Relaxed structures: Ti2TlC

In Ti2TlC, one C atom in 8 was replaced by B, N or Si. All runs used one cell of 32 atoms, in which the atoms and the lattice relaxed.

Ti2TlC (P63/mmc), relaxed in r2SCAN (VASP):
{"group": "P6_3/mmc", "cell": {"a": 3.164, "c": 14.121}, "sites": [["C", "2a", 0, 0, 0], ["Ti", "4f", "1/3", "2/3", 0.5779], ["Tl", "2c", "1/3", "2/3", 0.25]]}

Ti2TlC (P63/mmc), relaxed in PBEsol (VASP):
{"group": "P6_3/mmc", "cell": {"a": 3.135, "c": 14.025}, "sites": [["C", "2a", 0, 0, 0], ["Ti", "4f", "1/3", "2/3", 0.5779], ["Tl", "2c", "1/3", "2/3", 0.25]]}

Ti2TlC (P63/mmc), relaxed in SG4 (VASP):
{"group": "P6_3/mmc", "cell": {"a": 3.132, "c": 14.04}, "sites": [["C", "2a", 0, 0, 0], ["Ti", "4f", "1/3", "2/3", 0.0779], ["Tl", "2d", "1/3", "2/3", 0.75]]}

B substituting for C in Ti2TlC (P63/mmc), 1 in 8, relaxed in r2SCAN (VASP):
{"group": "P-3m1", "cell": {"a": 6.347, "c": 14.162}, "sites": [["B", "1a", 0, 0, 0], ["C", "1b", 0, 0, 0.5], ["C", "3e", 0, 0.5, 0], ["C", "3f", 0, 0.5, 0.5], ["Ti", "2d", "1/3", "2/3", 0.0777], ["Ti", "2d", "1/3", "2/3", 0.4225], ["Ti", "6i", 0.1665, 0.333, 0.5777], ["Ti", "6i", 0.1701, 0.3401, 0.9209], ["Tl", "2d", "1/3", "2/3", 0.7481], ["Tl", "6i", 0.1669, 0.3338, 0.2501]]}

B substituting for C in Ti2TlC (P63/mmc), 1 in 8, relaxed in PBEsol (VASP):
{"group": "P-3m1", "cell": {"a": 6.289, "c": 14.068}, "sites": [["B", "1a", 0, 0, 0], ["C", "1b", 0, 0, 0.5], ["C", "3e", 0, 0.5, 0], ["C", "3f", 0, 0.5, 0.5], ["Ti", "2d", "1/3", "2/3", 0.0777], ["Ti", "2d", "1/3", "2/3", 0.4225], ["Ti", "6i", 0.1665, 0.333, 0.5776], ["Ti", "6i", 0.1704, 0.3408, 0.9208], ["Tl", "2d", "1/3", "2/3", 0.748], ["Tl", "6i", 0.1669, 0.3337, 0.2501]]}

B substituting for C in Ti2TlC (P63/mmc), 1 in 8, relaxed in SG4 (VASP):
{"group": "P-3m1", "cell": {"a": 6.283, "c": 14.081}, "sites": [["B", "1a", 0, 0, 0], ["C", "1b", 0, 0, 0.5], ["C", "3e", 0, 0.5, 0], ["C", "3f", 0, 0.5, 0.5], ["Ti", "2d", "1/3", "2/3", 0.0777], ["Ti", "2d", "1/3", "2/3", 0.4225], ["Ti", "6i", 0.1665, 0.333, 0.5776], ["Ti", "6i", 0.1704, 0.3408, 0.9207], ["Tl", "2d", "1/3", "2/3", 0.748], ["Tl", "6i", 0.1668, 0.3337, 0.2501]]}

N substituting for C in Ti2TlC (P63/mmc), 1 in 8, relaxed in r2SCAN (VASP):
{"group": "P-3m1", "cell": {"a": 6.32, "c": 14.078}, "sites": [["C", "1b", 0, 0, 0.5], ["C", "3e", 0, 0.5, 0], ["C", "3f", 0, 0.5, 0.5], ["N", "1a", 0, 0, 0], ["Ti", "2d", "1/3", "2/3", 0.0782], ["Ti", "2d", "1/3", "2/3", 0.4217], ["Ti", "6i", 0.1658, 0.3317, 0.9228], ["Ti", "6i", 0.1667, 0.3335, 0.5782], ["Tl", "2d", "1/3", "2/3", 0.7511], ["Tl", "6i", 0.1664, 0.3329, 0.2497]]}

N substituting for C in Ti2TlC (P63/mmc), 1 in 8, relaxed in PBEsol (VASP):
{"group": "P-3m1", "cell": {"a": 6.264, "c": 13.98}, "sites": [["C", "1b", 0, 0, 0.5], ["C", "3e", 0, 0.5, 0], ["C", "3f", 0, 0.5, 0.5], ["N", "1a", 0, 0, 0], ["Ti", "2d", "1/3", "2/3", 0.0782], ["Ti", "2d", "1/3", "2/3", 0.4218], ["Ti", "6i", 0.1656, 0.3312, 0.9228], ["Ti", "6i", 0.1667, 0.3335, 0.5782], ["Tl", "2d", "1/3", "2/3", 0.7511], ["Tl", "6i", 0.1665, 0.333, 0.2498]]}

N substituting for C in Ti2TlC (P63/mmc), 1 in 8, relaxed in SG4 (VASP):
{"group": "P-3m1", "cell": {"a": 6.258, "c": 13.995}, "sites": [["C", "1b", 0, 0, 0.5], ["C", "3e", 0, 0.5, 0], ["C", "3f", 0, 0.5, 0.5], ["N", "1a", 0, 0, 0], ["Ti", "2d", "1/3", "2/3", 0.0782], ["Ti", "2d", "1/3", "2/3", 0.4217], ["Ti", "6i", 0.1656, 0.3313, 0.9228], ["Ti", "6i", 0.1667, 0.3335, 0.5782], ["Tl", "2d", "1/3", "2/3", 0.7511], ["Tl", "6i", 0.1665, 0.333, 0.2498]]}

Si substituting for C in Ti2TlC (P63/mmc), 1 in 8, relaxed in r2SCAN (VASP):
{"group": "P-3m1", "cell": {"a": 6.423, "c": 14.179}, "sites": [["C", "1b", 0, 0, 0.5], ["C", "3e", 0, 0.5, 0], ["C", "3f", 0, 0.5, 0.5], ["Si", "1a", 0, 0, 0], ["Ti", "2d", "1/3", "2/3", 0.0783], ["Ti", "2d", "1/3", "2/3", 0.4236], ["Ti", "6i", 0.166, 0.332, 0.5768], ["Ti", "6i", 0.1827, 0.3655, 0.9167], ["Tl", "2d", "1/3", "2/3", 0.7415], ["Tl", "6i", 0.167, 0.334, 0.2509]]}

Si substituting for C in Ti2TlC (P63/mmc), 1 in 8, relaxed in PBEsol (VASP):
{"group": "P-3m1", "cell": {"a": 6.364, "c": 14.078}, "sites": [["C", "1b", 0, 0, 0.5], ["C", "3e", 0, 0.5, 0], ["C", "3f", 0, 0.5, 0.5], ["Si", "1a", 0, 0, 0], ["Ti", "2d", "1/3", "2/3", 0.0781], ["Ti", "2d", "1/3", "2/3", 0.4235], ["Ti", "6i", 0.1661, 0.3322, 0.5768], ["Ti", "6i", 0.1831, 0.3662, 0.9164], ["Tl", "2d", "1/3", "2/3", 0.7412], ["Tl", "6i", 0.1669, 0.3338, 0.2509]]}

Si substituting for C in Ti2TlC (P63/mmc), 1 in 8, relaxed in SG4 (VASP):
{"group": "P-3m1", "cell": {"a": 6.357, "c": 14.092}, "sites": [["C", "1b", 0, 0, 0.5], ["C", "3e", 0, 0.5, 0], ["C", "3f", 0, 0.5, 0.5], ["Si", "1a", 0, 0, 0], ["Ti", "2d", "1/3", "2/3", 0.0781], ["Ti", "2d", "1/3", "2/3", 0.4234], ["Ti", "6i", 0.1661, 0.3322, 0.5768], ["Ti", "6i", 0.183, 0.3659, 0.9164], ["Tl", "2d", "1/3", "2/3", 0.7413], ["Tl", "6i", 0.1669, 0.3337, 0.2509]]}
